Triclinic BaAg2SnTe3Se from first principles

BaAg2SnTe3Se was derived from BaAg2SnS3Se (P1) by replacing S by Te.

Structure relaxed by PBEsol in the program VASP. Also run on that structure: the hybrid HSE06 (VASP). Relaxed separately: the machine-learned potential MACE-MPA-0.

Computing times, on virtual CPUs of a shared Intel Xeon server
Method | k-points | One run
PBEsol (VASP) | 5×5×5 | not given
r2SCAN (VASP) | 5×5×5 | not given
TASK (GPAW) | 5×5×5 | 3 min on 8 CPUs
SCAN0 (VASP) | 3×3×3 | not given
HSE06 (VASP) | 3×3×3 | not given
MACE-MPA-0 | n/a | under 1 s on 1 CPU
One run is the wall time to compute the 8-atom cell from scratch, at fixed geometry with those k-points, plus any analysis of its bands, orbitals and charges, which differs between methods.

An atom moved by 1.1 Å as the cell relaxed, so its bonds may not be those that it was built with. Spin-orbit coupling is left out of the properties listed below, though the crystal holds Te.

data_BaAg2SnTe3Se
_symmetry_space_group_name_H-M 'P1'
_symmetry_Int_Tables_number 1
_cell_length_a 6.762
_cell_length_b 6.898
_cell_length_c 6.964
_cell_angle_alpha 107.18
_cell_angle_beta 104.27
_cell_angle_gamma 116.33
loop_
_atom_site_label
_atom_site_fract_x
_atom_site_fract_y
_atom_site_fract_z
Te1 0.8997 0.1232 0.4488
Te2 0.3599 0.948 0.8279
Te3 0.7333 0.5647 0.7847
Se1 0.2958 0.4905 0.1806
Ag1 0.9848 0.046 0.0678
Ag2 0.6243 0.8598 0.6141
Sn1 0.3165 0.5273 0.8256
Ba1 0.8479 0.5457 0.2944

Sn has 1 Se at 2.59 and 3 Te at 2.77 to 2.81 Å.

Property | Method and value
Band gap (eV) | PBEsol gives 0.18, HSE06 gives 0.82
Formation energy (eV/atom) | PBEsol gives −0.558, MACE-MPA-0 gives −0.613
Volume per atom (Å³) | PBEsol gives 31.21, MACE-MPA-0 gives 33.77
Bulk modulus (GPa) | MACE-MPA-0 gives 20

The PBEsol gap is so narrow that the bands may be crossed or inverted.

At 0 K, MACE-MPA-0 finds no imaginary vibration in a supercell of 64 atoms.